Relaxed structures: CoCuO4

In CoCuO4, one Cu atom in 4 was replaced by Mn, Zn or Au. All runs used one cell of 24 atoms, in which the atoms and the lattice relaxed.

Zn substituting for Cu in CoCuO4 (Cmmm), 1 in 4, spin-polarized, relaxed in PBEsol (VASP):
{"group": "Immm", "cell": {"a": 6.073, "b": 6.299, "c": 11.59}, "sites": [["Co", "4j", 0, 0.5, 0.1234], ["Co", "4j", 0, 0.5, 0.3718], ["Cu", "2c", 0, 0, 0.5], ["Cu", "4i", 0, 0, 0.2508], ["O", "4g", 0, 0.3189, 0], ["O", "4h", 0, 0.3173, 0.5], ["O", "8l", 0, 0.3155, 0.2481], ["O", "8m", 0.2026, 0, 0.3754], ["O", "8m", 0.207, 0, 0.1286], ["Zn", "2a", 0, 0, 0]]}

Au substituting for Cu in CoCuO4 (Cmmm), 1 in 4, spin-polarized, relaxed in PBEsol (VASP):
{"group": "Immm", "cell": {"a": 6.096, "b": 6.246, "c": 11.782}, "sites": [["Au", "2a", 0, 0, 0], ["Co", "4j", 0, 0.5, 0.129], ["Co", "4j", 0, 0.5, 0.3754], ["Cu", "2c", 0, 0, 0.5], ["Cu", "4i", 0, 0, 0.2553], ["O", "4g", 0, 0.3176, 0], ["O", "4h", 0, 0.3175, 0.5], ["O", "8l", 0, 0.3164, 0.2514], ["O", "8m", 0.2046, 0, 0.1313], ["O", "8m", 0.2049, 0, 0.3763]]}
